Relaxed structures: Si3C

In Si3C, every C atom was replaced by Ge or Sn. Each began in the structure of Si3C, and the atoms and the lattice relaxed within its symmetry.

Si3C (C2/m), relaxed in BLYP (VASP):
{"group": "C2/m", "cell": {"a": 13.087, "b": 3.503, "c": 6.216, "beta": 116.61}, "sites": [["C", "4i", 0.0298, 0, 0.4], ["Si", "4i", 0.0162, 0.5, 0.8077], ["Si", "4i", 0.2049, 0, 0.5466], ["Si", "4i", 0.2102, 0.5, 0.0442]]}

Si3Ge (C2/m), relaxed in PBEsol (our DFT code):
{"group": "C2/m", "cell": {"a": 14.409, "b": 3.864, "c": 6.687, "beta": 117.61}, "sites": [["Ge", "4i", 0.032, 0, 0.3609], ["Si", "4i", 0.0333, 0.5, 0.8706], ["Si", "4i", 0.2191, 0.5, 0.0527], ["Si", "4i", 0.2202, 0, 0.5532]]}

Si3Sn (C2/m), relaxed in PBEsol (our DFT code):
{"group": "C2/m", "cell": {"a": 14.915, "b": 4.021, "c": 6.942, "beta": 116.97}, "sites": [["Si", "4i", 0.0411, 0.5, 0.8928], ["Si", "4i", 0.2217, 0.5, 0.0579], ["Si", "4i", 0.2246, 0, 0.5561], ["Sn", "4i", 0.0324, 0, 0.3473]]}

Si3Sn (C2/m), relaxed in BLYP (VASP):
{"group": "C2/m", "cell": {"a": 15.324, "b": 4.135, "c": 7.153, "beta": 117.06}, "sites": [["Si", "4i", 0.0401, 0.5, 0.8924], ["Si", "4i", 0.2209, 0.5, 0.0579], ["Si", "4i", 0.2244, 0, 0.5556], ["Sn", "4i", 0.0318, 0, 0.3474]]}

Si3Sn (C2/m), relaxed in r2SCAN (our DFT code):
{"group": "C2/m", "cell": {"a": 14.976, "b": 4.032, "c": 6.97, "beta": 117.05}, "sites": [["Si", "4i", 0.0404, 0.5, 0.8916], ["Si", "4i", 0.2211, 0.5, 0.0573], ["Si", "4i", 0.2244, 0, 0.556], ["Sn", "4i", 0.0324, 0, 0.3479]]}

Si3Sn (C2/m), relaxed in HSE06 (our DFT code):
{"group": "C2/m", "cell": {"a": 14.953, "b": 4.029, "c": 6.965, "beta": 117.1}, "sites": [["Si", "4i", 0.0404, 0.5, 0.8914], ["Si", "4i", 0.2213, 0.5, 0.0576], ["Si", "4i", 0.2243, 0, 0.5558], ["Sn", "4i", 0.0322, 0, 0.3477]]}
